Crystal record: Ba3NaMg4 (P4/mmm)

Ba3NaMg4 was modelled from Ba3SrMg4 (P4/mmm) by replacing Sr by Na.

VASP relaxed the cell in r2SCAN, with PBE PAW potentials (Na_pv, Mg, Ba_sv_GW), a 520 eV cutoff, Gaussian smearing of 0.1 eV. That geometry also served for the hybrid HSE06 (VASP). A copy was also relaxed with PBEsol (VASP) and the machine-learned potential PET-MAD-S 1.6.

Computing times, on virtual CPUs of a shared Intel Xeon server
Method | k-points | One run
r2SCAN (VASP) | 8×8×2 | not given
r2SCAN (GPAW) | 8×8×2 | 3.3 min on 8 CPUs
PBEsol (VASP) | 8×8×2 | not given
r2SCAN+D3(BJ) (VASP) | 8×8×2 | not given
HSE06 (VASP) | 8×8×2 | not given
HSE12s (VASP) | 8×8×2 | not given
PET-MAD-S 1.6 | n/a | under 1 s on 1 CPU
One run is the wall time to compute the 8-atom cell from scratch, at fixed geometry with those k-points, plus any analysis of its bands, orbitals and charges, which differs between methods. HSE06 (VASP) takes its exact exchange from every second k-point along each axis.

HSE06 tends to make a metal's bands too wide and its moments too large, so a GGA is often nearer to measurement. The density of states is a broadened average over interpolated bands, and can be 20% or more from the value at the Fermi level itself.

Method | Formation energy (eV/atom) | Volume per atom (Å³) | Bulk modulus (GPa) | Density of states at E_F (states/eV per atom)
r2SCAN | 0.015 | 38.59 | n/a | 0.85
HSE06 | n/a | n/a | n/a | 0.66
PBEsol | −0.003 | 36.47 | n/a | 0.86
PET-MAD-S 1.6 | −0.006 | 38.66 | 16 | n/a

It has no band gap in r2SCAN, and the states at the Fermi level are mainly Ba d and Mg p. It has none in HSE06 or HSE12s either.

At 0 K, PET-MAD-S 1.6 finds a vibration that is very soft or unstable.

The crystal is tetragonal (P4/mmm). Its primitive cell in POSCAR format:
Ba3NaMg4
1.0
0 2.9822 -2.9822
0 2.9822 2.9822
17.3581 0 0
Mg Na Ba
4 1 3
Direct
0.5 0.5 0.1315
0.5 0.5 0.8685
0.5 0.5 0.4032
0.5 0.5 0.5968
0 0 0.5
0 0 0
0 0 0.2646
0 0 0.7354